In4P3As (R-3m)

The starting structure is that of InP (Fm-3m), with 1/4 of the P replaced by As in one ordered arrangement.

PBEsol: plane-wave DFT (VASP), gave the structure
MACE-MPA-0: machine-learned potential, relaxed for itself

Computing times, on virtual CPUs of a shared server
Method | k-points | One run
PBEsol (VASP) | 11×11×11 | 2.4 min on 4 CPUs
r2SCAN (VASP) | 11×11×11 | 5.4 min on 8 CPUs
MACE-MPA-0 | n/a | under 1 s on 1 CPU
One run is the wall time to compute the 8-atom cell from scratch, at fixed geometry with those k-points, plus any analysis of its bands, orbitals and charges, which differs between methods.

The density of states is a broadened average over interpolated bands, and can be 20% or more from the value at the Fermi level itself. The formation energy's elemental references include orthorhombic P.

The crystal is trigonal (R-3m). Its primitive cell in extended XYZ format, in Å:
8
Lattice="0 1.9458 -3.3702 0 -3.8915 0 -12.7543 0 2.2468" pbc="T T T"
P -9.519 0 0
P -6.377 -1.946 1.123
P -3.235 -1.946 -1.123
As 0 0 0
In -11.034 -1.946 1.123
In -7.925 -1.946 -1.123
In -4.829 0 0
In -1.721 0 -2.247

At 0 K, MACE-MPA-0 finds no imaginary vibration in a supercell of 32 atoms.

Property | Method and value
Formation energy (eV/atom) | PBEsol gives −0.033, MACE-MPA-0 gives −0.007
Volume per atom (Å³) | PBEsol gives 20.91, MACE-MPA-0 gives 21.67
Bulk modulus (GPa) | MACE-MPA-0 gives 75
Density of states at E_F (states/eV per atom) | PBEsol gives 0.49

It has no band gap in PBEsol, and the states at the Fermi level are mainly P p and As p. The tight-binding model GFN1-xTB disagrees on the bulk modulus, giving 97 GPa.